Relaxed structures: CaRh2Ge2

One point defect at a time was put into CaRh2Ge2: Ca vacancy; Ge vacancy; Ge interstitial. The perfect cell has 25 atoms. Its lattice was held, and the atoms relaxed.

A neutral Ca vacancy in CaRh2Ge2 (I4/mmm), 25-atom cell, relaxed in r2SCAN:
{"group": "I4/m", "cell": {"a": 9.258, "c": 10.413}, "sites": [["Ca", "8h", 0.101, 0.3027, 0.5], ["Ge", "4e", 0, 0, 0.3745], ["Ge", "16i", 0.0976, 0.2951, 0.1276], ["Rh", "4d", 0, 0.5, 0.25], ["Rh", "16i", 0.1005, 0.7992, 0.2541]]}

A neutral Ca vacancy in CaRh2Ge2 (I4/mmm), 25-atom cell, relaxed in PBEsol:
{"group": "I4/m", "cell": {"a": 9.207, "c": 10.344}, "sites": [["Ca", "8h", 0.1003, 0.3025, 0.5], ["Ge", "4e", 0, 0, 0.3754], ["Ge", "16i", 0.0972, 0.2947, 0.1264], ["Rh", "4d", 0, 0.5, 0.25], ["Rh", "16i", 0.1008, 0.7991, 0.2545]]}

A neutral Ge vacancy in CaRh2Ge2 (I4/mmm), 25-atom cell, relaxed in r2SCAN:
{"group": "I4", "cell": {"a": 9.258, "c": 10.413}, "sites": [["Ca", "2a", 0, 0, 0.7998], ["Ca", "8c", 0.0995, 0.2957, 0.3004], ["Ge", "2a", 0, 0, 0.1708], ["Ge", "8c", 0.099, 0.2998, 0.6712], ["Ge", "8c", 0.1066, 0.3023, 0.9286], ["Rh", "4b", 0, 0.5, 0.0493], ["Rh", "8c", 0.0969, 0.7984, 0.0471], ["Rh", "8c", 0.0994, 0.8038, 0.5541]]}

A neutral Ge vacancy in CaRh2Ge2 (I4/mmm), 25-atom cell, relaxed in PBEsol:
{"group": "I4", "cell": {"a": 9.207, "c": 10.344}, "sites": [["Ca", "2a", 0, 0, 0.7999], ["Ca", "8c", 0.0999, 0.2964, 0.3005], ["Ge", "2a", 0, 0, 0.1751], ["Ge", "8c", 0.099, 0.2994, 0.672], ["Ge", "8c", 0.1066, 0.3021, 0.9278], ["Rh", "4b", 0, 0.5, 0.0494], ["Rh", "8c", 0.0967, 0.7989, 0.048], ["Rh", "8c", 0.0982, 0.8059, 0.552]]}

A neutral Ge interstitial in CaRh2Ge2 (I4/mmm), 25-atom cell, relaxed in r2SCAN:
{"group": "C2/m", "cell": {"a": 13.093, "b": 10.413, "c": 9.258, "beta": 135.0}, "sites": [["Ca", "2c", 0, 0, 0.5], ["Ca", "4i", 0.099, 0.5, 0.9017], ["Ca", "4i", 0.2467, 0.5, 0.6169], ["Ge", "2a", 0, 0, 0], ["Ge", "4h", 0, 0.3702, 0.5], ["Ge", "8j", 0.1069, 0.125, 0.8919], ["Ge", "8j", 0.1951, 0.3701, 0.2902], ["Rh", "4g", 0, 0.2359, 0], ["Rh", "8j", 0.1, 0.2478, 0.3995], ["Rh", "8j", 0.2027, 0.2547, 0.7999]]}

A neutral Ge interstitial in CaRh2Ge2 (I4/mmm), 25-atom cell, relaxed in PBEsol:
{"group": "C2/m", "cell": {"a": 13.021, "b": 10.344, "c": 9.207, "beta": 135.0}, "sites": [["Ca", "2c", 0, 0, 0.5], ["Ca", "4i", 0.0985, 0.5, 0.9007], ["Ca", "4i", 0.2475, 0.5, 0.6172], ["Ge", "2a", 0, 0, 0], ["Ge", "4h", 0, 0.3721, 0.5], ["Ge", "8j", 0.1071, 0.1244, 0.8906], ["Ge", "8j", 0.195, 0.3716, 0.2899], ["Rh", "4g", 0, 0.2357, 0], ["Rh", "8j", 0.1002, 0.2479, 0.3998], ["Rh", "8j", 0.203, 0.2558, 0.7995]]}
